Relaxed structures: NbSnS3Se

In NbSnS3Se, one S atom in 18 (site 5 of 6) was replaced by N, As or Sb. All runs used one cell of 36 atoms, in which the atoms and the lattice relaxed.

N substituting for S (site 5 of 6) in NbSnS3Se (Cm), 1 in 18, relaxed in r2SCAN+D3(BJ):
36
Lattice="6.7057 -5.3714 -0.2272 -6.7057 -5.3714 0.2272 -0.7717 5.3714 -11.3227" pbc="T T T"
Sn -0.82 -1.79 -11.318
S 3.743 -0.015 -10.137
S -3 -1.79 -9.859
S -2.963 1.805 -9.91
S -0.027 -3.611 -9.572
S -0.027 0.03 -9.572
S -0.013 3.581 -9.573
Nb 4.677 -1.79 -8.636
Nb -2.022 -3.607 -8.415
Nb -2.022 0.026 -8.415
Se 2.155 -1.79 -7.546
Se -4.548 -3.593 -7.295
Se -4.548 0.012 -7.295
S -1.46 -5.376 -6.784
S -1.423 -1.79 -6.805
S -1.46 1.795 -6.784
Sn 2.917 -3.561 -5.732
Sn 2.917 -0.02 -5.732
Sn -3.703 -1.79 -5.558
S 0.638 -7.162 -4.516
S 0.583 -3.567 -4.469
S 0.583 -0.014 -4.469
S 3.615 -5.376 -4.109
S 3.623 -1.79 -4.104
S -3.091 -3.576 -3.882
Nb 1.256 -5.376 -2.957
Nb 1.123 -1.79 -2.808
Nb -5.45 -3.576 -2.73
S -0.793 -8.97 -1.797
S -0.793 -5.354 -1.797
N -0.212 -1.79 -1.55
Se 2.35 -7.162 -1.365
Se 2.403 -3.643 -1.376
Se -4.303 -5.309 -1.149
Sn -0.028 -3.502 -0.123
Sn -0.028 -0.079 -0.123

N substituting for S (site 5 of 6) in NbSnS3Se (Cm), 1 in 18, relaxed in rVV10:
36
Lattice="6.7111 -5.4683 -0.3391 -6.7111 -5.4683 0.3391 -0.5898 5.4683 -11.5127" pbc="T T T"
Sn -0.602 -1.823 -11.504
S 3.825 -0.01 -10.325
S -2.887 -1.823 -9.962
S -2.886 1.833 -9.986
S 0.142 3.645 -9.661
S 0.151 -3.687 -9.628
S 0.151 0.041 -9.628
Nb 4.83 -1.823 -8.878
Nb -1.887 -3.674 -8.554
Nb -1.887 0.028 -8.554
Se 2.243 -1.823 -7.719
Se -4.463 -3.644 -7.351
Se -4.463 -0.001 -7.351
S -1.323 -5.474 -6.889
S -1.277 -1.823 -6.903
S -1.323 1.829 -6.889
Sn 3.028 -3.629 -5.871
Sn 3.028 -0.016 -5.871
Sn -3.553 -1.823 -5.58
S 0.69 -7.291 -4.606
S 0.638 -3.635 -4.563
S 0.638 -0.01 -4.563
S 3.716 -5.471 -4.199
S 3.738 -1.823 -4.21
S -2.995 -3.643 -3.86
Nb 1.277 -5.474 -3.04
Nb 1.174 -1.823 -2.896
Nb -5.434 -3.64 -2.701
S -0.795 -9.107 -1.93
S -0.795 -5.475 -1.93
N -0.206 -1.823 -1.683
Se 2.449 -7.291 -1.46
Se 2.465 -3.718 -1.438
Se -4.246 -5.396 -1.099
Sn -0.064 -3.568 -0.18
Sn -0.064 -0.077 -0.18

As substituting for S (site 5 of 6) in NbSnS3Se (Cm), 1 in 18, relaxed in r2SCAN+D3(BJ):
36
Lattice="6.7478 -5.3827 -0.2536 -6.7478 -5.3827 0.2536 -0.7283 5.3827 -11.3559" pbc="T T T"
Sn -0.787 -1.794 -11.349
S 3.794 0.003 -10.12
S -2.952 -1.794 -9.857
S -2.954 1.791 -9.866
S 0.007 -3.629 -9.604
S 0.007 0.041 -9.604
S 0.012 3.588 -9.581
Nb 4.738 -1.794 -8.696
Nb -1.977 -3.603 -8.4
Nb -1.977 0.015 -8.4
Se 2.218 -1.794 -7.557
Se -4.508 -3.585 -7.291
Se -4.508 -0.004 -7.291
S -1.412 -5.39 -6.787
S -1.385 -1.794 -6.791
S -1.412 1.801 -6.787
Sn 3.017 -3.577 -5.779
Sn -3.731 -5.394 -5.525
Sn -3.689 -1.794 -5.533
S 0.71 -7.177 -4.52
S 0.696 -3.589 -4.5
S 0.696 0.001 -4.5
S 3.688 -5.383 -4.126
S 3.698 -1.794 -4.145
S -3.059 -3.588 -3.872
Nb 1.309 -5.394 -2.941
Nb 1.26 -1.794 -2.911
Nb -5.439 -3.577 -2.688
As -1.008 -1.794 -1.92
S -0.754 -8.954 -1.83
S -0.754 -5.4 -1.83
Se 2.407 -3.611 -1.36
Se 2.364 -7.177 -1.333
Se -4.341 -5.36 -1.107
Sn -0.045 -3.541 -0.099
Sn -0.045 -0.047 -0.099

As substituting for S (site 5 of 6) in NbSnS3Se (Cm), 1 in 18, relaxed in rVV10:
36
Lattice="6.7487 -5.4844 -0.3791 -6.7487 -5.4844 0.3791 -0.5238 5.4844 -11.5358" pbc="T T T"
Sn -0.576 -1.828 -11.526
S 3.897 0.003 -10.332
S -2.852 1.825 -9.953
S -2.835 -1.828 -9.938
S 0.194 -3.703 -9.644
S 0.194 0.046 -9.644
S 0.19 3.656 -9.636
Nb 4.865 -1.828 -8.98
Nb -1.832 -3.674 -8.522
Nb -1.832 0.018 -8.522
Se 2.302 -1.828 -7.735
Se -4.42 -3.643 -7.341
Se -4.42 -0.014 -7.341
S -1.277 -5.492 -6.882
S -1.228 -1.828 -6.882
S -1.277 1.836 -6.882
Sn 3.142 -3.649 -5.937
Sn -3.607 -5.491 -5.558
Sn -3.54 -1.828 -5.561
S 0.777 -7.313 -4.607
S 0.774 -3.658 -4.574
S 0.774 0.002 -4.574
S 3.803 -5.489 -4.227
S 3.787 -1.828 -4.245
S -2.945 -3.652 -3.847
Nb 1.339 -5.502 -3.022
Nb 1.361 -1.828 -2.972
Nb -5.41 -3.639 -2.643
As -1.009 -1.828 -2.091
S -0.745 -9.116 -1.964
S -0.745 -5.509 -1.964
Se 2.445 -7.313 -1.402
Se 2.493 -3.685 -1.413
Se -4.255 -5.456 -1.034
Sn -0.037 -3.599 -0.147
Sn -0.037 -0.057 -0.147

Sb substituting for S (site 5 of 6) in NbSnS3Se (Cm), 1 in 18, relaxed in r2SCAN+D3(BJ):
36
Lattice="6.5748 -5.3761 -0.2853 -6.5748 -5.3761 0.2853 -0.7108 5.3761 -11.9824" pbc="T T T"
Sn -0.75 -5.409 -11.801
Sn -0.845 -1.792 -11.778
Sn -0.75 1.825 -11.801
S 3.541 -0.012 -10.638
S -3.008 -1.792 -10.429
S -3.034 1.804 -10.353
S -0.003 -3.627 -10.134
S -0.003 0.043 -10.134
S 0.01 3.584 -9.991
Nb 4.506 -1.792 -9.148
Nb -2.127 -3.612 -8.914
Nb -2.127 0.028 -8.914
Se 2.053 -1.792 -8.001
Se -4.476 -3.522 -7.699
Se -4.476 -0.062 -7.699
S -1.335 -5.364 -7.332
S -1.416 -1.792 -7.331
S -1.335 1.78 -7.332
Sn 2.966 -3.572 -6.31
Sn 2.966 -0.013 -6.31
Sn -3.655 -1.792 -5.85
S 0.804 -7.168 -4.591
S 0.776 -3.491 -4.594
S 0.776 -0.093 -4.594
S 3.809 -1.792 -4.37
S 3.775 -5.378 -4.327
S -2.8 -3.582 -4.042
Nb 1.892 -1.792 -3.217
Nb 1.35 -5.25 -3.037
Nb -5.225 -3.71 -2.752
Sb -1.872 -1.792 -2.608
S -0.618 -8.986 -1.916
S -0.618 -5.35 -1.916
Se 2.497 -7.168 -1.437
Se 2.377 -3.554 -1.392
Se -4.197 -5.407 -1.106

Sb substituting for S (site 5 of 6) in NbSnS3Se (Cm), 1 in 18, relaxed in rVV10:
36
Lattice="6.6048 -5.4737 -0.3875 -6.6048 -5.4737 0.3875 -0.5383 5.4737 -12.2228" pbc="T T T"
Sn -0.562 -5.494 -12.029
Sn -0.681 -1.825 -11.976
Sn -0.562 1.845 -12.029
S 3.686 -0.004 -10.923
S -2.893 -1.825 -10.584
S -2.918 1.828 -10.536
S 0.163 -3.694 -10.293
S 0.163 0.045 -10.293
S 0.164 3.649 -10.189
Nb 4.615 -1.825 -9.49
Nb -1.989 -3.659 -9.036
Nb -1.989 0.01 -9.036
Se 2.178 -1.825 -8.261
Se -4.379 -3.592 -7.872
Se -4.379 -0.057 -7.872
S -1.174 -5.471 -7.51
S -1.261 -1.825 -7.482
S -1.174 1.822 -7.51
Sn 3.136 -3.644 -6.525
Sn 3.136 -0.005 -6.525
Sn -3.614 -1.825 -5.896
S 0.809 -7.298 -4.678
S 0.803 -3.547 -4.687
S 0.803 -0.102 -4.687
S 3.832 -5.463 -4.373
S 3.92 -1.825 -4.406
S -2.773 -3.66 -3.985
Nb 1.956 -1.825 -3.326
Nb 1.347 -5.342 -3.141
Nb -5.258 -3.781 -2.753
Sb -1.82 -1.825 -2.584
S -0.625 -9.146 -2.007
S -0.625 -5.45 -2.007
Se 2.526 -7.298 -1.5
Se 2.424 -3.614 -1.462
Se -4.18 -5.509 -1.075
